Relaxed structures: MgZn5S5Se

In MgZn5S5Se, one Se atom in 4 was replaced by P, Te or Bi. All runs used one cell of 48 atoms, in which the atoms and the lattice relaxed.

MgZn5S5Se (P3m1), relaxed in r2SCAN+D3(BJ)-ATM:
{"group": "P3m1", "cell": {"a": 3.86, "c": 18.936}, "sites": [["Mg", "1c", "2/3", "1/3", 0.1702], ["S", "1a", 0, 0, 0.462], ["S", "1b", "1/3", "2/3", 0.1241], ["S", "1b", "1/3", "2/3", 0.624], ["S", "1c", "2/3", "1/3", 0.2993], ["S", "1c", "2/3", "1/3", 0.7861], ["Se", "1a", 0, 0, 0.954], ["Zn", "1a", 0, 0, 0.3392], ["Zn", "1a", 0, 0, 0.8251], ["Zn", "1b", "1/3", "2/3", 0.0017], ["Zn", "1b", "1/3", "2/3", 0.5011], ["Zn", "1c", "2/3", "1/3", 0.6632]]}

MgZn5S5Se (P3m1), relaxed in HISS:
{"group": "P3m1", "cell": {"a": 3.871, "c": 19.003}, "sites": [["Mg", "1c", "2/3", "1/3", 0.17], ["S", "1a", 0, 0, 0.4618], ["S", "1b", "1/3", "2/3", 0.1243], ["S", "1b", "1/3", "2/3", 0.624], ["S", "1c", "2/3", "1/3", 0.299], ["S", "1c", "2/3", "1/3", 0.7863], ["Se", "1a", 0, 0, 0.9543], ["Zn", "1a", 0, 0, 0.339], ["Zn", "1a", 0, 0, 0.8254], ["Zn", "1b", "1/3", "2/3", 0.0018], ["Zn", "1b", "1/3", "2/3", 0.501], ["Zn", "1c", "2/3", "1/3", 0.6633]]}

P substituting for Se in MgZn5S5Se (P3m1), 1 in 4, spin-polarized, relaxed in r2SCAN:
{"group": "P3m1", "cell": {"a": 7.713, "c": 19.059}, "sites": [["Mg", "1c", "2/3", "1/3", 0.8299], ["Mg", "3d", 0.1666, 0.3333, 0.8295], ["P", "1a", 0, 0, 0.0478], ["S", "1a", 0, 0, 0.5382], ["S", "1b", "1/3", "2/3", 0.3762], ["S", "1b", "1/3", "2/3", 0.8767], ["S", "1c", "2/3", "1/3", 0.2138], ["S", "1c", "2/3", "1/3", 0.7011], ["S", "3d", 0.1661, 0.3321, 0.2141], ["S", "3d", 0.1667, 0.3334, 0.7009], ["S", "3d", 0.3333, 0.1667, 0.8764], ["S", "3d", 0.3334, 0.1667, 0.3762], ["S", "3d", 0.5, 0.0001, 0.5382], ["Se", "3d", 0.5012, 0.0024, 0.046], ["Zn", "1a", 0, 0, 0.1691], ["Zn", "1a", 0, 0, 0.6604], ["Zn", "1b", "1/3", "2/3", 0.4986], ["Zn", "1b", "1/3", "2/3", 0.9988], ["Zn", "1c", "2/3", "1/3", 0.3365], ["Zn", "3d", 0.0017, 0.5009, 0.1756], ["Zn", "3d", 0.1666, 0.3333, 0.3365], ["Zn", "3d", 0.3172, 0.1586, 0.9984], ["Zn", "3d", 0.3334, 0.1667, 0.4986], ["Zn", "3d", 0.5001, 0.0002, 0.6604]]}

P substituting for Se in MgZn5S5Se (P3m1), 1 in 4, spin-polarized, relaxed in PBEsol:
{"group": "P3m1", "cell": {"a": 7.667, "c": 18.971}, "sites": [["Mg", "1c", "2/3", "1/3", 0.8294], ["Mg", "3d", 0.1667, 0.3333, 0.8292], ["P", "1a", 0, 0, 0.0485], ["S", "1a", 0, 0, 0.5378], ["S", "1b", "1/3", "2/3", 0.3762], ["S", "1b", "1/3", "2/3", 0.8776], ["S", "1c", "2/3", "1/3", 0.214], ["S", "1c", "2/3", "1/3", 0.7002], ["S", "3d", 0.166, 0.332, 0.2144], ["S", "3d", 0.1667, 0.3334, 0.7001], ["S", "3d", 0.3334, 0.1667, 0.3761], ["S", "3d", 0.3335, 0.1667, 0.8771], ["S", "3d", 0.5, 0, 0.5378], ["Se", "3d", 0.5014, 0.0029, 0.0466], ["Zn", "1a", 0, 0, 0.1698], ["Zn", "1a", 0, 0, 0.6599], ["Zn", "1b", "1/3", "2/3", 0.4984], ["Zn", "1b", "1/3", "2/3", 0.9993], ["Zn", "1c", "2/3", "1/3", 0.3365], ["Zn", "3d", 0.0017, 0.5009, 0.1759], ["Zn", "3d", 0.1667, 0.3333, 0.3366], ["Zn", "3d", 0.3168, 0.1584, 0.9988], ["Zn", "3d", 0.3334, 0.1667, 0.4984], ["Zn", "3d", 0.5001, 0.0001, 0.6599]]}

P substituting for Se in MgZn5S5Se (P3m1), 1 in 4, spin-polarized, relaxed in r2SCAN+D3(BJ)-ATM:
{"group": "P3m1", "cell": {"a": 7.684, "c": 18.992}, "sites": [["Mg", "1c", "2/3", "1/3", 0.8298], ["Mg", "3d", 0.1666, 0.3333, 0.8295], ["P", "1a", 0, 0, 0.0479], ["S", "1a", 0, 0, 0.5382], ["S", "1b", "1/3", "2/3", 0.3763], ["S", "1b", "1/3", "2/3", 0.8767], ["S", "1c", "2/3", "1/3", 0.2138], ["S", "1c", "2/3", "1/3", 0.7011], ["S", "3d", 0.166, 0.332, 0.2142], ["S", "3d", 0.1667, 0.3334, 0.7009], ["S", "3d", 0.3334, 0.1667, 0.8763], ["S", "3d", 0.3334, 0.1667, 0.3762], ["S", "3d", 0.5, 0, 0.5382], ["Se", "3d", 0.5013, 0.0026, 0.0461], ["Zn", "1a", 0, 0, 0.1692], ["Zn", "1a", 0, 0, 0.6605], ["Zn", "1b", "1/3", "2/3", 0.4987], ["Zn", "1b", "1/3", "2/3", 0.9987], ["Zn", "1c", "2/3", "1/3", 0.3365], ["Zn", "3d", 0.0017, 0.5009, 0.1756], ["Zn", "3d", 0.1666, 0.3333, 0.3365], ["Zn", "3d", 0.3171, 0.1586, 0.9983], ["Zn", "3d", 0.3334, 0.1667, 0.4986], ["Zn", "3d", 0.5001, 0.0002, 0.6605]]}

Te substituting for Se in MgZn5S5Se (P3m1), 1 in 4, relaxed in r2SCAN:
{"group": "P3m1", "cell": {"a": 7.777, "c": 19.069}, "sites": [["Mg", "1c", "2/3", "1/3", 0.8259], ["Mg", "3d", 0.1671, 0.3343, 0.8295], ["S", "1a", 0, 0, 0.5382], ["S", "1b", "1/3", "2/3", 0.3778], ["S", "1b", "1/3", "2/3", 0.8761], ["S", "1c", "2/3", "1/3", 0.2144], ["S", "1c", "2/3", "1/3", 0.6982], ["S", "3d", 0, 0.5, 0.5379], ["S", "3d", 0.1668, 0.3336, 0.7004], ["S", "3d", 0.1682, 0.3364, 0.2161], ["S", "3d", 0.3335, 0.1668, 0.3766], ["S", "3d", 0.3364, 0.1682, 0.8733], ["Se", "3d", 0.0004, 0.5002, 0.0461], ["Te", "1a", 0, 0, 0.0466], ["Zn", "1a", 0, 0, 0.1822], ["Zn", "1a", 0, 0, 0.6607], ["Zn", "1b", "1/3", "2/3", 0.4999], ["Zn", "1b", "1/3", "2/3", 0.9983], ["Zn", "1c", "2/3", "1/3", 0.3374], ["Zn", "3d", 0.001, 0.5005, 0.6602], ["Zn", "3d", 0.1674, 0.3349, 0.3385], ["Zn", "3d", 0.3333, 0.1667, 0.4993], ["Zn", "3d", 0.3474, 0.1737, 0.9949], ["Zn", "3d", 0.5003, 0.0006, 0.1754]]}

Te substituting for Se in MgZn5S5Se (P3m1), 1 in 4, relaxed in PBEsol:
{"group": "P3m1", "cell": {"a": 7.732, "c": 18.976}, "sites": [["Mg", "1c", "2/3", "1/3", 0.8254], ["Mg", "3d", 0.1672, 0.3344, 0.8292], ["S", "1a", 0, 0, 0.5378], ["S", "1b", "1/3", "2/3", 0.3777], ["S", "1b", "1/3", "2/3", 0.8769], ["S", "1c", "2/3", "1/3", 0.2147], ["S", "1c", "2/3", "1/3", 0.6972], ["S", "3d", 0, 0.5, 0.5375], ["S", "3d", 0.1668, 0.3336, 0.6996], ["S", "3d", 0.1682, 0.3364, 0.2163], ["S", "3d", 0.3335, 0.1667, 0.3765], ["S", "3d", 0.3366, 0.1683, 0.8739], ["Se", "3d", 0.0004, 0.5002, 0.0467], ["Te", "1a", 0, 0, 0.0471], ["Zn", "1a", 0, 0, 0.1826], ["Zn", "1a", 0, 0, 0.6602], ["Zn", "1b", "1/3", "2/3", 0.4997], ["Zn", "1b", "1/3", "2/3", 0.9988], ["Zn", "1c", "2/3", "1/3", 0.3375], ["Zn", "3d", 0.0011, 0.5005, 0.6597], ["Zn", "3d", 0.1674, 0.3349, 0.3386], ["Zn", "3d", 0.3333, 0.1667, 0.4991], ["Zn", "3d", 0.3476, 0.1738, 0.9953], ["Zn", "3d", 0.5003, 0.0007, 0.1758]]}

Te substituting for Se in MgZn5S5Se (P3m1), 1 in 4, relaxed in r2SCAN+D3(BJ)-ATM:
{"group": "P3m1", "cell": {"a": 7.748, "c": 18.999}, "sites": [["Mg", "1c", "2/3", "1/3", 0.8258], ["Mg", "3d", 0.1672, 0.3343, 0.8294], ["S", "1a", 0, 0, 0.5382], ["S", "1b", "1/3", "2/3", 0.3778], ["S", "1b", "1/3", "2/3", 0.8761], ["S", "1c", "2/3", "1/3", 0.2144], ["S", "1c", "2/3", "1/3", 0.6981], ["S", "3d", 0, 0.5, 0.5379], ["S", "3d", 0.1668, 0.3336, 0.7004], ["S", "3d", 0.1682, 0.3365, 0.2161], ["S", "3d", 0.3335, 0.1668, 0.3766], ["S", "3d", 0.3364, 0.1682, 0.8731], ["Se", "3d", 0.0004, 0.5002, 0.0462], ["Te", "1a", 0, 0, 0.0467], ["Zn", "1a", 0, 0, 0.1823], ["Zn", "1a", 0, 0, 0.6608], ["Zn", "1b", "1/3", "2/3", 0.5], ["Zn", "1b", "1/3", "2/3", 0.9983], ["Zn", "1c", "2/3", "1/3", 0.3374], ["Zn", "3d", 0.001, 0.5005, 0.6603], ["Zn", "3d", 0.1674, 0.3349, 0.3386], ["Zn", "3d", 0.3333, 0.1667, 0.4993], ["Zn", "3d", 0.3475, 0.1738, 0.9948], ["Zn", "3d", 0.5003, 0.0006, 0.1754]]}

Te substituting for Se in MgZn5S5Se (P3m1), 1 in 4, relaxed in HISS:
{"group": "P3m1", "cell": {"a": 7.771, "c": 19.067}, "sites": [["Mg", "1c", "2/3", "1/3", 0.8261], ["Mg", "3d", 0.1671, 0.3342, 0.8295], ["S", "1a", 0, 0, 0.5384], ["S", "1b", "1/3", "2/3", 0.3778], ["S", "1b", "1/3", "2/3", 0.8758], ["S", "1c", "2/3", "1/3", 0.2143], ["S", "1c", "2/3", "1/3", 0.6985], ["S", "3d", 0, 0.5, 0.5382], ["S", "3d", 0.1668, 0.3336, 0.7007], ["S", "3d", 0.1682, 0.3363, 0.2159], ["S", "3d", 0.3335, 0.1668, 0.3767], ["S", "3d", 0.3364, 0.1682, 0.8731], ["Se", "3d", 0.0004, 0.5002, 0.0458], ["Te", "1a", 0, 0, 0.0464], ["Zn", "1a", 0, 0, 0.1819], ["Zn", "1a", 0, 0, 0.661], ["Zn", "1b", "1/3", "2/3", 0.5], ["Zn", "1b", "1/3", "2/3", 0.9982], ["Zn", "1c", "2/3", "1/3", 0.3373], ["Zn", "3d", 0.0009, 0.5005, 0.6605], ["Zn", "3d", 0.1674, 0.3349, 0.3384], ["Zn", "3d", "1/3", "1/6", 0.4994], ["Zn", "3d", 0.3474, 0.1737, 0.9948], ["Zn", "3d", 0.5003, 0.0006, 0.1751]]}

Bi substituting for Se in MgZn5S5Se (P3m1), 1 in 4, spin-polarized, relaxed in r2SCAN:
{"group": "P3m1", "cell": {"a": 7.758, "c": 19.209}, "sites": [["Bi", "1a", 0, 0, 0.0501], ["Mg", "1c", "2/3", "1/3", 0.8223], ["Mg", "3d", 0.1678, 0.3356, 0.8284], ["S", "1a", 0, 0, 0.5385], ["S", "1b", "1/3", "2/3", 0.3797], ["S", "1b", "1/3", "2/3", 0.8768], ["S", "1c", "2/3", "1/3", 0.2151], ["S", "1c", "2/3", "1/3", 0.6962], ["S", "3d", 0.167, 0.334, 0.7001], ["S", "3d", 0.1693, 0.3386, 0.2185], ["S", "3d", 0.3337, 0.1668, 0.3774], ["S", "3d", 0.3385, 0.1692, 0.8708], ["S", "3d", 0.5, 0, 0.5381], ["Se", "3d", 0.5002, 0.0005, 0.0465], ["Zn", "1a", 0, 0, 0.1854], ["Zn", "1a", 0, 0, 0.6603], ["Zn", "1b", "1/3", "2/3", 0.5006], ["Zn", "1b", "1/3", "2/3", 0.9984], ["Zn", "1c", "2/3", "1/3", 0.3378], ["Zn", "3d", 0.0001, 0.5, 0.1768], ["Zn", "3d", 0.0016, 0.5008, 0.6594], ["Zn", "3d", 0.1681, 0.3362, 0.3398], ["Zn", "3d", 0.3333, 0.1667, 0.4993], ["Zn", "3d", 0.3497, 0.1748, 0.9911]]}

Bi substituting for Se in MgZn5S5Se (P3m1), 1 in 4, spin-polarized, relaxed in PBEsol:
{"group": "P3m1", "cell": {"a": 7.711, "c": 19.122}, "sites": [["Bi", "1a", 0, 0, 0.0508], ["Mg", "1c", "2/3", "1/3", 0.8214], ["Mg", "3d", 0.168, 0.3359, 0.8281], ["S", "1a", 0, 0, 0.5382], ["S", "1b", "1/3", "2/3", 0.3797], ["S", "1b", "1/3", "2/3", 0.8779], ["S", "1c", "2/3", "1/3", 0.2155], ["S", "1c", "2/3", "1/3", 0.695], ["S", "3d", 0.167, 0.334, 0.6994], ["S", "3d", 0.1693, 0.3387, 0.2187], ["S", "3d", 0.3336, 0.1668, 0.3774], ["S", "3d", 0.3388, 0.1694, 0.8714], ["S", "3d", 0.5, 0, 0.5377], ["Se", "3d", 0.5004, 0.0008, 0.0472], ["Zn", "1a", 0, 0, 0.1862], ["Zn", "1a", 0, 0, 0.6598], ["Zn", "1b", "1/3", "2/3", 0.5004], ["Zn", "1b", "1/3", "2/3", 0.9992], ["Zn", "1c", "2/3", "1/3", 0.3379], ["Zn", "3d", 0.0019, 0.5009, 0.6588], ["Zn", "3d", 0.1681, 0.3363, 0.3399], ["Zn", "3d", 0.3333, 0.1666, 0.499], ["Zn", "3d", 0.3495, 0.1747, 0.9913], ["Zn", "3d", 0.5, 0.0001, 0.1771]]}

Bi substituting for Se in MgZn5S5Se (P3m1), 1 in 4, spin-polarized, relaxed in r2SCAN+D3(BJ)-ATM:
{"group": "P3m1", "cell": {"a": 7.728, "c": 19.139}, "sites": [["Bi", "1a", 0, 0, 0.0502], ["Mg", "1c", "2/3", "1/3", 0.8221], ["Mg", "3d", 0.1678, 0.3357, 0.8283], ["S", "1a", 0, 0, 0.5385], ["S", "1b", "1/3", "2/3", 0.3798], ["S", "1b", "1/3", "2/3", 0.8768], ["S", "1c", "2/3", "1/3", 0.2151], ["S", "1c", "2/3", "1/3", 0.6961], ["S", "3d", 0.167, 0.334, 0.7001], ["S", "3d", 0.1694, 0.3387, 0.2185], ["S", "3d", 0.3337, 0.1669, 0.3774], ["S", "3d", 0.3385, 0.1693, 0.8707], ["S", "3d", 0.5, 0.0001, 0.5381], ["Se", "3d", 0.5003, 0.0006, 0.0466], ["Zn", "1a", 0, 0, 0.1856], ["Zn", "1a", 0, 0, 0.6604], ["Zn", "1b", "1/3", "2/3", 0.5007], ["Zn", "1b", "1/3", "2/3", 0.9985], ["Zn", "1c", "2/3", "1/3", 0.3378], ["Zn", "3d", 0, 0.5, 0.1767], ["Zn", "3d", 0.0017, 0.5008, 0.6594], ["Zn", "3d", 0.1681, 0.3362, 0.3399], ["Zn", "3d", 0.3333, 0.1667, 0.4993], ["Zn", "3d", 0.3495, 0.1748, 0.991]]}
